Relaxed structures: Sc2GaAlO6

In Sc2GaAlO6, every Sc atom was replaced by Y or In. Each began in the structure of Sc2GaAlO6, and the atoms and the lattice relaxed within its symmetry.

In2GaAlO6 (P-6m2), held on the lattice of Sc2GaAlO6, relaxed in PBEsol (VASP):
{"group": "P-6m2", "cell": {"a": 3.257, "c": 11.619}, "sites": [["Al", "1f", "2/3", "1/3", 0.5], ["Ga", "1c", "1/3", "2/3", 0], ["In", "2g", 0, 0, 0.2538], ["O", "1a", 0, 0, 0], ["O", "1b", 0, 0, 0.5], ["O", "2h", "1/3", "2/3", 0.165], ["O", "2i", "2/3", "1/3", 0.3429]]}
